Relaxed structures: Cr2SbBr2I

Sheets with different numbers of (001) layers were taken from layered Cr2SbBr2I, stacked as in the bulk. Indices refer to the conventional cell of the ordered crystal (Pmm2). Each sheet stands free in vacuum, and its atoms and in-plane lattice relaxed.

A sheet of Cr2SbBr2I (Pmm2), 1 layer, spin-polarized, relaxed in rev-vdW-DF2 (VASP):
6
Lattice="3.5882 0 0 0 5.6585 0 0 0 18.8735" pbc="T T F"
Br 0 0 6.462
Cr 1.794 0 8.167
Sb 1.794 2.829 8.482
I 0 0 10.251
Cr 0 2.829 10.645
Br 1.794 2.829 12.416

A sheet of Cr2SbBr2I (Pmm2), 1 layer, spin-polarized, relaxed in LDA (CP2K):
6
Lattice="3.5519 0 0 0 5.54 0 0 0 18.8735" pbc="T T F"
Br 0 0 6.52
Cr 1.776 0 8.186
Sb 1.776 2.77 8.513
I 0 0 10.245
Cr 0 2.77 10.61
Br 1.776 2.77 12.349

A sheet of Cr2SbBr2I (Pmm2), 2 layers, spin-polarized, relaxed in rev-vdW-DF2 (VASP):
12
Lattice="3.5966 0 0 0 5.6642 0 0 0 26.6634" pbc="T T F"
Br 0 0 6.454
Cr 1.798 0 8.157
Sb 1.798 2.832 8.452
I 0 0 10.241
Cr 0 2.832 10.598
Br 1.798 2.832 12.371
Br 0 0 14.288
Cr 1.798 0 15.984
Sb 1.798 2.832 16.295
I 0 0 18.068
Cr 0 2.832 18.454
Br 1.798 2.832 20.223
